Crystal record: Cu4Si2Te3Se3 (P1)

This crystal was modelled from Cu2SiSe3 (Cc) by replacing 50% of the Se by Te in an ordered pattern.

How was it computed?
Structure relaxed by HSE06 in the program VASP. Relaxed separately: r2SCAN (VASP).

Computing times, on virtual CPUs of a shared Intel Xeon server
Method | k-points | One run
HSE06 (VASP) | 3×3×3 | 16 min on 16 CPUs
r2SCAN (VASP) | 5×5×4 | 5.6 min on 16 CPUs
OFR2 (VASP) | 5×5×4 | 5.4 min on 6 CPUs
revPBE0 (VASP) | 3×3×2 | 5.3 min on 12 CPUs
One run is the wall time to compute the 12-atom cell from scratch, at fixed geometry with those k-points, plus any analysis of its bands, orbitals and charges, which differs between methods. Semilocal runs correct the energies, forces and stresses of HSE06 (VASP) for a coarse k-mesh, and a single run's time leaves them out.

Spin-orbit coupling is left out of the properties listed below, though the crystal holds Te. The HSE06 k-mesh is coarse, which can put its gap about 0.05 eV off.

Where are the atoms?
The crystal is triclinic (P1). Its primitive cell in fractional coordinates:
a, b, c = 7.028, 7.05, 6.943 Å; α, β, γ = 99.43°, 98.42°, 120.22°
Si 0.573 0.3939 0.9854
Si 0.4017 0.5663 0.4681
Cu 0.9132 0.1054 0.9916
Cu 0.0876 0.8953 0.4849
Cu 0.7216 0.2454 0.5045
Cu 0.2286 0.7214 0.0124
Te 0.2 0.0255 0.8756
Te 0.0271 0.1987 0.3763
Te 0.5383 0.7021 0.861
Se 0.6887 0.5302 0.3512
Se 0.3797 0.8503 0.375
Se 0.8512 0.3762 0.8729

What does the calculation predict?
Property | Method and value
Band gap (eV) | HSE06 gives 1.20, r2SCAN gives 0.50
Formation energy (eV/atom) | HSE06 gives −0.299, r2SCAN gives −0.220
Volume per atom (Å³) | HSE06 gives 23.54, r2SCAN gives 23.26

In HSE06 the gap is direct; the valence edge is mainly Te p and Cu d. revPBE0 typically makes a semiconductor's gap 0.6 eV too wide. The hybrid revPBE0 in the program VASP disagrees on the band gap, giving 1.88 eV. PBEsol in the program VASP disagrees on the band gap, giving 0.19 eV.

What is known of its stability?
At 0 K, the machine-learned potential PET-OMAD-S finds no imaginary vibration at the zone centre. Its HSE06 energy of mixing from Cu2SiSe3 and Cu2SiTe3 in the Cc structure is +17 meV/atom.